Relaxed structures: NpOSe

One point defect at a time was put into NpOSe: Se vacancy; Np vacancy; Np interstitial. The perfect cell has 24 atoms. In each cell the atoms and the lattice relaxed.

A neutral Np vacancy in NpOSe (P4/nmm), 24-atom cell, spin-polarized, relaxed in PBEsol:
{"group": "I4mm", "cell": {"a": 7.571, "c": 13.725}, "sites": [["Np", "2a", 0, 0, 0.155], ["Np", "4b", 0, 0.5, 0.1607], ["Np", "8c", 0.2478, 0.2478, 0.837], ["O", "8d", 0, 0.2463, 0.2473], ["O", "8d", 0, 0.2685, 0.7574], ["Se", "2a", 0, 0, 0.4313], ["Se", "2a", 0, 0, 0.9343], ["Se", "4b", 0, 0.5, 0.4396], ["Se", "8c", 0.2451, 0.2451, 0.0632]]}
